Relaxed structures: In3As2Sb

In In3As2Sb, one Sb atom in 5 was replaced by Se or Sn. All runs used one cell of 30 atoms, in which the atoms and the lattice relaxed.

Se substituting for Sb in In3As2Sb (I-4m2), 1 in 5, relaxed in r2SCAN (VASP):
{"group": "I-4", "cell": {"a": 9.866, "c": 18.867}, "sites": [["As", "4f", 0, 0.5, 0.58], ["As", "8g", 0.0956, 0.2014, 0.4201], ["As", "8g", 0.1001, 0.2014, 0.0796], ["In", "2a", 0, 0, 0], ["In", "4e", 0, 0, 0.3406], ["In", "8g", 0.0954, 0.7024, 0.8413], ["In", "8g", 0.0987, 0.6962, 0.1588], ["In", "8g", 0.1022, 0.7007, 0.5019], ["Sb", "8g", 0.1062, 0.2, 0.749], ["Se", "2c", 0, 0.5, 0.25]]}

Se substituting for Sb in In3As2Sb (I-4m2), 1 in 5, relaxed in PBEsol (VASP):
{"group": "I-4", "cell": {"a": 9.82, "c": 18.807}, "sites": [["As", "4f", 0, 0.5, 0.58], ["As", "8g", 0.0953, 0.2015, 0.4201], ["As", "8g", 0.0999, 0.2014, 0.0797], ["In", "2a", 0, 0, 0], ["In", "4e", 0, 0, 0.3405], ["In", "8g", 0.095, 0.7027, 0.8413], ["In", "8g", 0.0987, 0.696, 0.1592], ["In", "8g", 0.1025, 0.7008, 0.502], ["Sb", "8g", 0.1063, 0.2003, 0.7489], ["Se", "2c", 0, 0.5, 0.25]]}

Sn substituting for Sb in In3As2Sb (I-4m2), 1 in 5, spin-polarized, relaxed in r2SCAN (VASP):
{"group": "I-4", "cell": {"a": 9.871, "c": 18.853}, "sites": [["As", "4f", 0, 0.5, 0.5789], ["As", "8g", 0.1001, 0.1993, 0.0792], ["As", "8g", 0.1017, 0.1998, 0.4206], ["In", "2a", 0, 0, 0], ["In", "4e", 0, 0, 0.3416], ["In", "8g", 0.0976, 0.6964, 0.1594], ["In", "8g", 0.0995, 0.7004, 0.4992], ["In", "8g", 0.1013, 0.6991, 0.8414], ["Sb", "8g", 0.0995, 0.1994, 0.7507], ["Sn", "2c", 0, 0.5, 0.25]]}

Sn substituting for Sb in In3As2Sb (I-4m2), 1 in 5, spin-polarized, relaxed in PBEsol (VASP):
{"group": "I-4", "cell": {"a": 9.813, "c": 18.91}, "sites": [["As", "4f", 0, 0.5, 0.579], ["As", "8g", 0.1003, 0.1993, 0.0791], ["As", "8g", 0.1014, 0.1997, 0.4207], ["In", "2a", 0, 0, 0], ["In", "4e", 0, 0, 0.3417], ["In", "8g", 0.0976, 0.6964, 0.1585], ["In", "8g", 0.0995, 0.7004, 0.4993], ["In", "8g", 0.1009, 0.6992, 0.8415], ["Sb", "8g", 0.1004, 0.1991, 0.7507], ["Sn", "2c", 0, 0.5, 0.25]]}
